Relaxed structures: YN

One point defect at a time was put into YN: N vacancy; Y vacancy; Li interstitial. The perfect cell has 32 atoms. Its lattice was held, and the atoms relaxed.

A neutral N vacancy in YN (Fm-3m), 32-atom cell, spin-polarized, relaxed in PBE (Quantum ESPRESSO):
{"group": "Im-3m", "cell": {"a": 9.81}, "sites": [["N", "6b", 0, 0, 0.5], ["N", "24h", 0, 0.2493, 0.2493], ["Y", "8c", 0.25, 0.25, 0.25], ["Y", "12d", 0, 0.25, 0.5], ["Y", "12e", 0, 0, 0.2579]]}

A neutral Li interstitial in YN (Fm-3m), 32-atom cell, spin-polarized, relaxed in PBE (Quantum ESPRESSO):
{"group": "I-43m", "cell": {"a": 9.81}, "sites": [["Li", "2a", 0, 0, 0], ["N", "8c", 0.1206, 0.1206, 0.8794], ["N", "24g", 0.123, 0.3731, 0.6269], ["Y", "8c", 0.1368, 0.1368, 0.1368], ["Y", "24g", 0.1225, 0.1225, 0.6268]]}
